Relaxed structures: MgSiO3

Shear strain was applied to MgSiO3 between [010] and [001]. The strain is the decrease of the right angle between them, in hundredths of a radian. Only the atoms relaxed in the strained cells.

MgSiO3 (P21/c), relaxed in PBE (Quantum ESPRESSO):
{"group": "P2_1/c", "cell": {"a": 9.471, "b": 8.946, "c": 5.238, "beta": 102.93}, "sites": [["Mg", "4e", 0.251, 0.1519, 0.5315], ["Mg", "4e", 0.2544, 0.5114, 0.5383], ["O", "4e", 0.1057, 0.7192, 0.4889], ["O", "4e", 0.1238, 0.501, 0.7997], ["O", "4e", 0.133, 0.1606, 0.8169], ["O", "4e", 0.3653, 0.5178, 0.2542], ["O", "4e", 0.3747, 0.1595, 0.2482], ["O", "4e", 0.3966, 0.6958, 0.8549], ["Si", "4e", 0.0436, 0.6596, 0.7478], ["Si", "4e", 0.448, 0.6629, 0.1807]]}

MgSiO3 (P21/c), +1.12% shear strain between [010] and [001], relaxed in PBE (Quantum ESPRESSO):
{"group": "P-1", "cell": {"a": 5.239, "b": 8.947, "c": 9.471, "alpha": 89.86, "beta": 77.07, "gamma": 89.36}, "sites": [["Mg", "2i", 0.0324, 0.3476, 0.7483], ["Mg", "2i", 0.04, 0.9881, 0.7437], ["Mg", "2i", 0.4635, 0.4892, 0.2526], ["Mg", "2i", 0.4693, 0.8487, 0.2502], ["O", "2i", 0.0113, 0.2195, 0.1056], ["O", "2i", 0.1444, 0.3046, 0.3965], ["O", "2i", 0.1829, 0.8399, 0.1333], ["O", "2i", 0.1987, 0.4995, 0.1236], ["O", "2i", 0.247, 0.0185, 0.3654], ["O", "2i", 0.2487, 0.1593, 0.625], ["O", "2i", 0.2523, 0.6597, 0.3744], ["O", "2i", 0.2555, 0.5172, 0.6348], ["O", "2i", 0.2982, 0.9984, 0.8759], ["O", "2i", 0.3167, 0.339, 0.8673], ["O", "2i", 0.3542, 0.8037, 0.6034], ["O", "2i", 0.4888, 0.7187, 0.8941], ["Si", "2i", 0.1817, 0.6625, 0.5517], ["Si", "2i", 0.2462, 0.8403, 0.9568], ["Si", "2i", 0.2509, 0.3404, 0.044], ["Si", "2i", 0.3204, 0.1632, 0.4477]]}

MgSiO3 (P21/c), +2.25% shear strain between [010] and [001], relaxed in PBE (Quantum ESPRESSO):
{"group": "P-1", "cell": {"a": 5.239, "b": 8.947, "c": 9.471, "alpha": 89.71, "beta": 77.07, "gamma": 88.71}, "sites": [["Mg", "2i", 0.0333, 0.3471, 0.7475], ["Mg", "2i", 0.0417, 0.9875, 0.7419], ["Mg", "2i", 0.4651, 0.4898, 0.2507], ["Mg", "2i", 0.4702, 0.8493, 0.2494], ["O", "2i", 0.0111, 0.2201, 0.1054], ["O", "2i", 0.1436, 0.3051, 0.3965], ["O", "2i", 0.1828, 0.8403, 0.1336], ["O", "2i", 0.1971, 0.5002, 0.1231], ["O", "2i", 0.2482, 0.0191, 0.3654], ["O", "2i", 0.2493, 0.1591, 0.6247], ["O", "2i", 0.2527, 0.6598, 0.3741], ["O", "2i", 0.2569, 0.5166, 0.6348], ["O", "2i", 0.2965, 0.9978, 0.8756], ["O", "2i", 0.3166, 0.3385, 0.8676], ["O", "2i", 0.3535, 0.8033, 0.6034], ["O", "2i", 0.489, 0.7183, 0.8939], ["Si", "2i", 0.1828, 0.6621, 0.5513], ["Si", "2i", 0.2448, 0.8402, 0.9572], ["Si", "2i", 0.2494, 0.3405, 0.0443], ["Si", "2i", 0.3214, 0.1636, 0.4473]]}

MgSiO3 (P21/c), +3.38% shear strain between [010] and [001], relaxed in PBE (Quantum ESPRESSO):
{"group": "P-1", "cell": {"a": 5.239, "b": 8.948, "c": 9.471, "alpha": 89.57, "beta": 77.07, "gamma": 88.06}, "sites": [["Mg", "2i", 0.0342, 0.3467, 0.7467], ["Mg", "2i", 0.0433, 0.9871, 0.7402], ["Mg", "2i", 0.4668, 0.4905, 0.2489], ["Mg", "2i", 0.471, 0.85, 0.2486], ["O", "2i", 0.0112, 0.2206, 0.1051], ["O", "2i", 0.1429, 0.3057, 0.3965], ["O", "2i", 0.1827, 0.8407, 0.134], ["O", "2i", 0.1956, 0.5008, 0.1228], ["O", "2i", 0.2494, 0.0198, 0.3655], ["O", "2i", 0.25, 0.1589, 0.6245], ["O", "2i", 0.253, 0.66, 0.3739], ["O", "2i", 0.2583, 0.516, 0.6349], ["O", "2i", 0.2949, 0.9972, 0.8754], ["O", "2i", 0.3165, 0.338, 0.8679], ["O", "2i", 0.3527, 0.8029, 0.6033], ["O", "2i", 0.4889, 0.7178, 0.8937], ["Si", "2i", 0.1839, 0.6617, 0.551], ["Si", "2i", 0.2433, 0.8401, 0.9576], ["Si", "2i", 0.2481, 0.3406, 0.0446], ["Si", "2i", 0.3225, 0.164, 0.447]]}
